Relaxed structures: Ac4Cu4O4SeS3

In Ac4Cu4O4SeS3, a fraction x of the Cu atoms was replaced by Ag. Every composition used one cell of 16 atoms with 4 of these sites, and the atoms and the lattice relaxed.

Ac4Cu3AgO4SeS3 (Cm), relaxed in PBEsol (VASP):
{"group": "Cm", "cell": {"a": 8.188, "b": 8.203, "c": 9.582, "beta": 114.93}, "sites": [["Ac", "2a", 0.4232, 0.5, 0.3453], ["Ac", "2a", 0.4257, 0, 0.3481], ["Ac", "4b", 0.3231, 0.2498, 0.6489], ["Ag", "2a", 0.0071, 0, 0.005], ["Cu", "2a", 0.4827, 0, 0.0059], ["Cu", "4b", 0.2579, 0.2373, 0.0065], ["O", "2a", 0.2481, 0, 0.4966], ["O", "2a", 0.2499, 0.5, 0.4989], ["O", "4b", 0.4988, 0.2504, 0.4974], ["S", "2a", 0.1789, 0, 0.8356], ["S", "4b", 0.0836, 0.2641, 0.1585], ["Se", "2a", 0.1576, 0.5, 0.8421]]}

Ac4Cu3AgO4SeS3 (Cm), relaxed in r2SCAN (VASP):
{"group": "Cm", "cell": {"a": 8.278, "b": 8.294, "c": 9.754, "beta": 114.76}, "sites": [["Ac", "2a", 0.4238, 0.5, 0.3478], ["Ac", "2a", 0.4272, 0, 0.3507], ["Ac", "4b", 0.3218, 0.2494, 0.6463], ["Ag", "2a", 0.007, 0, 0.0052], ["Cu", "2a", 0.4818, 0, 0.006], ["Cu", "4b", 0.2589, 0.2358, 0.0067], ["O", "2a", 0.2476, 0, 0.496], ["O", "2a", 0.2499, 0.5, 0.4992], ["O", "4b", 0.4986, 0.2504, 0.4973], ["S", "2a", 0.18, 0, 0.8364], ["S", "4b", 0.0832, 0.2648, 0.1577], ["Se", "2a", 0.1579, 0.5, 0.8427]]}

Ac4Cu2Ag2O4SeS3 (Fmm2), relaxed in PBEsol (VASP):
{"group": "Fmm2", "cell": {"a": 8.131, "b": 8.29, "c": 17.965}, "sites": [["Ac", "4a", 0, 0, 0.4257], ["Ac", "4a", 0, 0, 0.927], ["Ac", "8b", 0.25, 0.25, 0.0723], ["Ag", "8d", 0.1987, 0, 0.2493], ["Cu", "8c", 0, 0.2213, 0.766], ["O", "8c", 0, 0.2484, 0.4967], ["O", "8d", 0.2489, 0, 0.4988], ["S", "4a", 0, 0, 0.1464], ["S", "8b", 0.25, 0.25, 0.3315], ["Se", "4a", 0, 0, 0.6717]]}

Ac4Cu2Ag2O4SeS3 (Fmm2), relaxed in r2SCAN (VASP):
{"group": "Fmm2", "cell": {"a": 8.211, "b": 8.377, "c": 18.426}, "sites": [["Ac", "4a", 0, 0, 0.4269], ["Ac", "4a", 0, 0, 0.929], ["Ac", "8b", 0.25, 0.25, 0.0707], ["Ag", "8d", 0.1903, 0, 0.2487], ["Cu", "8c", 0, 0.2133, 0.7683], ["O", "8c", 0, 0.248, 0.4965], ["O", "8d", 0.2484, 0, 0.4985], ["S", "4a", 0, 0, 0.1441], ["S", "8b", 0.25, 0.25, 0.331], ["Se", "4a", 0, 0, 0.6728]]}

Ac4CuAg3O4SeS3 (Cm), relaxed in PBEsol (VASP):
{"group": "Cm", "cell": {"a": 8.313, "b": 8.262, "c": 9.806, "beta": 114.34}, "sites": [["Ac", "2a", 0.4255, 0, 0.3515], ["Ac", "2a", 0.4256, 0.5, 0.354], ["Ac", "4b", 0.3167, 0.2497, 0.6425], ["Ag", "2a", 0.0001, 0, 0.0072], ["Ag", "4b", 0.2606, 0.2474, 0.0022], ["Cu", "2a", 0.0448, 0.5, 0.0204], ["O", "2a", 0.2446, 0.5, 0.4973], ["O", "2a", 0.245, 0, 0.495], ["O", "4b", 0.4956, 0.2495, 0.4975], ["S", "2a", 0.141, 0.5, 0.8262], ["S", "4b", 0.0863, 0.2651, 0.1741], ["Se", "2a", 0.1548, 0, 0.8158]]}

Ac4CuAg3O4SeS3 (Cm), relaxed in r2SCAN (VASP):
{"group": "Cm", "cell": {"a": 8.414, "b": 8.329, "c": 10.016, "beta": 113.32}, "sites": [["Ac", "2a", 0.4272, 0, 0.3547], ["Ac", "2a", 0.4273, 0.5, 0.3584], ["Ac", "4b", 0.3104, 0.2495, 0.639], ["Ag", "2a", 0.496, 0.5, 0.0084], ["Ag", "4b", 0.267, 0.2376, 0.0004], ["Cu", "2a", 0.0709, 0.5, 0.0297], ["O", "2a", 0.2416, 0.5, 0.4967], ["O", "2a", 0.2425, 0, 0.4941], ["O", "4b", 0.493, 0.2493, 0.4973], ["S", "2a", 0.1385, 0.5, 0.8272], ["S", "4b", 0.0872, 0.2661, 0.1736], ["Se", "2a", 0.1409, 0, 0.8102]]}

Ac4Ag4O4SeS3 (I4mm), relaxed in PBEsol (VASP):
{"group": "I4mm", "cell": {"a": 5.875, "c": 18.055}, "sites": [["Ac", "2a", 0, 0, 0.4271], ["Ac", "2a", 0, 0, 0.9274], ["Ac", "4b", 0, 0.5, 0.0702], ["Ag", "8c", 0.2463, 0.2463, 0.7523], ["O", "8c", 0.2499, 0.2499, 0.4989], ["S", "2a", 0, 0, 0.6587], ["S", "4b", 0, 0.5, 0.3421], ["Se", "2a", 0, 0, 0.1578]]}

Ac4Ag4O4SeS3 (I4mm), relaxed in r2SCAN (VASP):
{"group": "I4mm", "cell": {"a": 5.932, "c": 18.552}, "sites": [["Ac", "2a", 0, 0, 0.4288], ["Ac", "2a", 0, 0, 0.929], ["Ac", "4b", 0, 0.5, 0.0686], ["Ag", "8c", 0.2462, 0.2462, 0.7522], ["O", "8c", 0.2499, 0.2499, 0.4989], ["S", "2a", 0, 0, 0.6584], ["S", "4b", 0, 0.5, 0.3423], ["Se", "2a", 0, 0, 0.158]]}
